Relaxed structures: TaC

In TaC, one C atom in 16 was replaced by B, N or Cl. All runs used one cell of 32 atoms, in which the atoms and the lattice relaxed.

Cl substituting for C in TaC (Fm-3m), 1 in 16, relaxed in PBE (VASP):
{"group": "Im-3m", "cell": {"a": 9.063}, "sites": [["C", "6b", 0, 0, 0.5], ["C", "24h", 0, 0.2479, 0.2479], ["Cl", "2a", 0, 0, 0], ["Ta", "8c", 0.25, 0.25, 0.25], ["Ta", "12d", 0, 0.25, 0.5], ["Ta", "12e", 0, 0, 0.2794]]}
